BaC4O4 (I41/amd)

This crystal was built from CaC4O4 (I41/amd) by replacing Ca by Ba.

Structure relaxed by HSE06 in the program VASP. Also run on that structure: SCAN (VASP). Relaxed separately: r2SCAN (VASP) and the machine-learned potential MACE-MPA-0.

Computing times, on virtual CPUs of a shared Intel Xeon server
Method | k-points | One run
HSE06 (VASP) | 3×3×3 | 9.6 min on 16 CPUs
r2SCAN (VASP) | 5×5×5 | 4.1 min on 4 CPUs
SCAN (VASP) | 5×5×5 | 16 min on 1 CPU
MS0 (VASP) | 5×5×5 | 12 min on 1 CPU
PBE0 (VASP) | 3×3×3 | 5.3 min on 16 CPUs
HSE06+BSE (VASP) | 4×4×4 | 32 min on 16 CPUs
MACE-MPA-0 | n/a | under 1 s on 1 CPU
One run is the wall time to compute the 18-atom cell from scratch, at fixed geometry with those k-points, plus any analysis of its bands, orbitals and charges, which differs between methods. Semilocal runs correct the energies, forces and stresses of HSE06 (VASP) for a coarse k-mesh, and a single run's time leaves them out. The time of a method with +BSE in its name includes its semilocal bands and screening, but not the run whose gap it borrows.

The formation energy's elemental references include diamond-cubic C. The HSE06 k-mesh is coarse, which can put its gap about 0.05 eV off.

The crystal is tetragonal (I41/amd). Its primitive cell in extended XYZ format, in Å:
18
Lattice="-3.8169 5.3072 -3.8169 3.8169 5.3072 3.8169 3.8169 -5.3072 -3.8169" pbc="T T T"
C 0 8.56 0
C 0 4.708 -3.817
C 0 0.599 -3.817
C 0 2.055 0
C 0 10.012 0
C 0 3.256 -3.817
C 0 2.051 -3.817
C 0 0.603 0
O 3.817 2.666 -2.705
O 3.817 -0.012 -1.112
O 1.112 0.012 -3.817
O 2.705 -2.666 -3.817
O 0 7.973 -1.112
O 0 5.295 -2.705
O 2.705 5.319 0
O 1.112 2.642 0
Ba 3.817 2.654 0
Ba 0 5.307 0

At 0 K, MACE-MPA-0 finds it unstable against strain.

Band gap (eV): HSE06 gives 5.67, r2SCAN gives 4.35, SCAN gives 4.47
Formation energy (eV/atom): HSE06 gives −1.231, r2SCAN gives −1.291, MACE-MPA-0 gives −1.345
Volume per atom (Å³): HSE06 gives 17.18, r2SCAN gives 17.09, MACE-MPA-0 gives 17.49

In HSE06 the gap is direct. Excitons were added by the Bethe-Salpeter equation (HSE06+BSE, in VASP), on PBEsol bands moved rigidly to the gap of HSE06. In tests, such excitons' binding energies lay up to 35% above those of published calculations. The ions are held still. In a polar crystal their screening weakens the real binding, at times severalfold if it is well under 1 eV. The equation's k-mesh and limited bands can put its refractive index 5% off, or 10% near the absorption edge. HSE06's gap is often 1 to 3 eV too narrow in a wide-gap crystal, and about 1 eV in a thin film, which puts the excitons too low by as much, and an index up to 15% too high. In HSE06+BSE, the lowest direct exciton's binding energy is 2.91 eV, the lowest bright exciton's energy is 4.36 eV and the mean refractive index at 589 nm is 1.73. The binding energy counts from the smallest direct gap, and that exciton is dark or weak.